Relaxed structures: AlGa5P6

Films of AlGa5P6 with (010) faces were cut to different thicknesses. Each has the bulk's composition, and bare surfaces. Indices refer to the conventional cell of the ordered crystal (Cm). On the cubic axes of the simpler crystal in which Al and Ga aren't told apart, (010) is of the type {110}. The in-plane lattice was held at the bulk's, and all atoms relaxed.

AlGa5P6 (Cm), relaxed in PBE (VASP):
{"group": "Cm", "cell": {"a": 6.742, "b": 11.677, "c": 6.742, "beta": 109.47}, "sites": [["Al", "2a", 0, 0, 0], ["Ga", "2a", 0.4999, 0, 0.5002], ["Ga", "4b", 0.0001, 0.1667, 0.5001], ["Ga", "4b", 0.4999, 0.1667, 0.9999], ["P", "2a", 0.1247, 0, 0.3742], ["P", "2a", 0.1257, 0.5, 0.8753], ["P", "4b", 0.1248, 0.1664, 0.8752], ["P", "4b", 0.125, 0.3333, 0.375]]}

The (010) surface of AlGa5P6 (Cm), 5.8 Å film, relaxed in PBE (VASP):
12
Lattice="6.7418 -0.0001 0 -2.2471 6.3563 0 0 0 16.8936" pbc="T T F"
P 2.255 0.789 6.292
P 4.501 3.968 6.307
Ga 2.413 3.059 6.854
Ga -2.079 6.24 6.854
Ga 3.19 0.128 8.447
P 5.465 0.916 8.447
Al 5.422 3.317 8.447
P 0.958 4.076 8.447
Ga 2.413 3.059 10.039
Ga -2.079 6.24 10.039
P 2.255 0.789 10.601
P 4.501 3.968 10.587

The (010) surface of AlGa5P6 (Cm), 11.7 Å film, relaxed in PBE (VASP):
24
Lattice="6.7421 0 0 -2.2471 6.356 0 0 0 22.7322" pbc="T T F"
P 2.298 0.759 6.298
P 4.538 3.942 6.299
Ga 2.491 3.004 6.937
Ga -2.002 6.185 6.94
Al 5.531 3.24 8.346
Ga 3.294 0.055 8.363
P 5.538 0.86 8.471
P 1.034 4.027 8.467
P 4.439 4.012 10.348
Ga 6.674 0.047 10.435
P 2.188 0.836 10.361
Ga 2.181 3.226 10.429
Ga 3.305 0.048 12.304
Ga 5.551 3.225 12.297
P 5.563 0.834 12.384
P 1.065 4.014 12.371
P 2.158 0.849 14.265
P 4.415 4.038 14.261
Al 6.655 0.061 14.386
Ga 2.17 3.233 14.369
Ga -0.878 3.007 15.792
Ga 1.367 6.182 15.795
P 5.662 0.764 16.433
P 1.174 3.937 16.434

The (010) surface of AlGa5P6 (Cm), 17.5 Å film, relaxed in PBE (VASP):
36
Lattice="6.7421 0 0 -2.2471 6.356 0 0 0 28.5708" pbc="T T F"
P 2.324 0.74 6.295
P 4.564 3.922 6.298
Ga 2.513 2.986 6.928
Ga -1.978 6.167 6.928
Ga 3.314 0.04 8.366
Al 5.552 3.225 8.351
P 5.56 0.845 8.458
P 1.057 4.011 8.458
Ga 6.699 0.03 10.414
P 2.212 0.819 10.369
Ga 2.206 3.209 10.414
P 4.464 3.995 10.359
Ga 3.322 0.036 12.328
P 5.573 0.827 12.349
Ga 5.568 3.213 12.325
P 1.076 4.007 12.346
Al 6.7 0.03 14.285
P 2.2 0.824 14.285
Ga 2.206 3.208 14.285
P 4.453 4.007 14.285
Ga 3.322 0.036 16.243
P 5.573 0.827 16.221
Ga 5.568 3.213 16.246
P 1.076 4.007 16.225
Ga 6.699 0.03 18.157
P 2.212 0.819 18.201
Ga 2.206 3.209 18.157
P 4.464 3.995 18.212
P 5.56 0.845 20.113
P 1.057 4.011 20.113
Ga 3.314 0.04 20.205
Al 5.552 3.225 20.22
Ga 2.513 2.986 21.643
Ga -1.978 6.167 21.642
P 2.324 0.74 22.276
P 4.564 3.922 22.272
